Relaxed structures: Pb2Sc2Se5

The Pb and Sc atoms of Pb2Sc2Se5 were arranged in different patterns on the sites that they share. All patterns used one cell of 18 atoms with 8 of these sites, and the atoms and the lattice relaxed.

Pb2Sc2Se5 (P-3m1), P-3m1 order with 29% unlike pairs, relaxed in rev-vdW-DF2 (VASP):
{"group": "P-3m1", "cell": {"a": 4.051, "c": 16.741}, "sites": [["Pb", "2d", "1/3", "2/3", 0.8855], ["Sc", "2c", 0, 0, 0.3331], ["Se", "1a", 0, 0, 0], ["Se", "2d", "1/3", "2/3", 0.2317], ["Se", "2d", "1/3", "2/3", 0.593]]}

Pb2Sc2Se5 (P3m1), P3m1 order with 43% unlike pairs, relaxed in rev-vdW-DF2 (VASP):
{"group": "P3m1", "cell": {"a": 3.993, "c": 17.502}, "sites": [["Pb", "1a", 0, 0, 0.887], ["Pb", "1c", "2/3", "1/3", 0.3446], ["Sc", "1b", "1/3", "2/3", 0.0985], ["Sc", "1c", "2/3", "1/3", 0.6762], ["Se", "1a", 0, 0, 0.1739], ["Se", "1a", 0, 0, 0.6046], ["Se", "1b", "1/3", "2/3", 0.4361], ["Se", "1b", "1/3", "2/3", 0.776], ["Se", "1c", "2/3", "1/3", 0.003]]}

Pb2Sc2Se5 (P-3m1), P-3m1 order with 43% unlike pairs, relaxed in rev-vdW-DF2 (VASP):
{"group": "P-3m1", "cell": {"a": 3.982, "c": 34.89}, "sites": [["Pb", "2c", 0, 0, 0.4163], ["Pb", "2d", "1/3", "2/3", 0.1878], ["Sc", "2c", 0, 0, 0.0811], ["Sc", "2d", "1/3", "2/3", 0.7053], ["Se", "2c", 0, 0, 0.2471], ["Se", "2d", "1/3", "2/3", 0.0445], ["Se", "2d", "1/3", "2/3", 0.333], ["Se", "2d", "1/3", "2/3", 0.5378], ["Se", "2d", "1/3", "2/3", 0.8694]]}
